Relaxed structures: ScZrAuZn

In ScZrAuZn, every Au atom was replaced by Li, Cu or Cd. Each began in the structure of ScZrAuZn, and the atoms and the lattice relaxed within its symmetry.

ScZrAuZn (P4mm), relaxed in r2SCAN:
{"group": "P4mm", "cell": {"a": 3.339, "c": 6.797}, "sites": [["Au", "1b", 0.5, 0.5, 0.7614], ["Sc", "1a", 0, 0, 0.9988], ["Zn", "1b", 0.5, 0.5, 0.2402], ["Zr", "1a", 0, 0, 0.4886]]}

ScZrAuZn (P4mm), relaxed in r2SCAN+D3(BJ):
{"group": "P4mm", "cell": {"a": 3.318, "c": 6.755}, "sites": [["Au", "1b", 0.5, 0.5, 0.7619], ["Sc", "1a", 0, 0, 0.9996], ["Zn", "1b", 0.5, 0.5, 0.2394], ["Zr", "1a", 0, 0, 0.4881]]}

ScZrLiZn (P4mm), relaxed in PBEsol:
{"group": "P4mm", "cell": {"a": 3.268, "c": 6.983}, "sites": [["Li", "1b", 0.5, 0.5, 0.7518], ["Sc", "1a", 0, 0, 0.0103], ["Zn", "1b", 0.5, 0.5, 0.2431], ["Zr", "1a", 0, 0, 0.4838]]}

ScZrLiZn (P4mm), relaxed in r2SCAN+D3(BJ):
{"group": "P4mm", "cell": {"a": 3.274, "c": 7.012}, "sites": [["Li", "1b", 0.5, 0.5, 0.7524], ["Sc", "1a", 0, 0, 0.009], ["Zn", "1b", 0.5, 0.5, 0.2424], ["Zr", "1a", 0, 0, 0.4852]]}

ScZrCuZn (P4mm), spin-polarized, relaxed in PBEsol:
{"group": "P4mm", "cell": {"a": 3.192, "c": 6.772}, "sites": [["Cu", "1b", 0.5, 0.5, 0.7571], ["Sc", "1a", 0, 0, 0.9878], ["Zn", "1b", 0.5, 0.5, 0.2415], ["Zr", "1a", 0, 0, 0.5027]]}

ScZrCuZn (P4mm), spin-polarized, relaxed in r2SCAN+D3(BJ):
{"group": "P4mm", "cell": {"a": 3.227, "c": 6.697}, "sites": [["Cu", "1b", 0.5, 0.5, 0.7621], ["Sc", "1a", 0, 0, 0.9862], ["Zn", "1b", 0.5, 0.5, 0.2367], ["Zr", "1a", 0, 0, 0.504]]}

ScZrCdZn (P4mm), relaxed in PBEsol:
{"group": "P4mm", "cell": {"a": 3.255, "c": 7.305}, "sites": [["Cd", "1b", 0.5, 0.5, 0.7535], ["Sc", "1a", 0, 0, 0.0171], ["Zn", "1b", 0.5, 0.5, 0.2424], ["Zr", "1a", 0, 0, 0.476]]}

ScZrCdZn (P4mm), relaxed in r2SCAN+D3(BJ):
{"group": "P4mm", "cell": {"a": 3.3, "c": 7.188}, "sites": [["Cd", "1b", 0.5, 0.5, 0.7547], ["Sc", "1a", 0, 0, 0.016], ["Zn", "1b", 0.5, 0.5, 0.2413], ["Zr", "1a", 0, 0, 0.477]]}

ScZrCuZn (P4mm), held on the lattice of ScZrAuZn, relaxed in r2SCAN:
{"group": "P4mm", "cell": {"a": 3.337, "c": 6.804}, "sites": [["Cu", "1b", 0.5, 0.5, 0.7486], ["Sc", "1a", 0, 0, 0.9882], ["Zn", "1b", 0.5, 0.5, 0.2481], ["Zr", "1a", 0, 0, 0.5042]]}

ScZrCuZn (P4mm), held on the lattice of ScZrAuZn, relaxed in PBEsol:
{"group": "P4mm", "cell": {"a": 3.326, "c": 6.661}, "sites": [["Cu", "1b", 0.5, 0.5, 0.7475], ["Sc", "1a", 0, 0, 0.9895], ["Zn", "1b", 0.5, 0.5, 0.2483], ["Zr", "1a", 0, 0, 0.5036]]}

ScZrCuZn (P4mm), held on the lattice of ScZrAuZn, relaxed in r2SCAN+D3(BJ):
{"group": "P4mm", "cell": {"a": 3.317, "c": 6.757}, "sites": [["Cu", "1b", 0.5, 0.5, 0.7503], ["Sc", "1a", 0, 0, 0.9884], ["Zn", "1b", 0.5, 0.5, 0.2466], ["Zr", "1a", 0, 0, 0.5037]]}
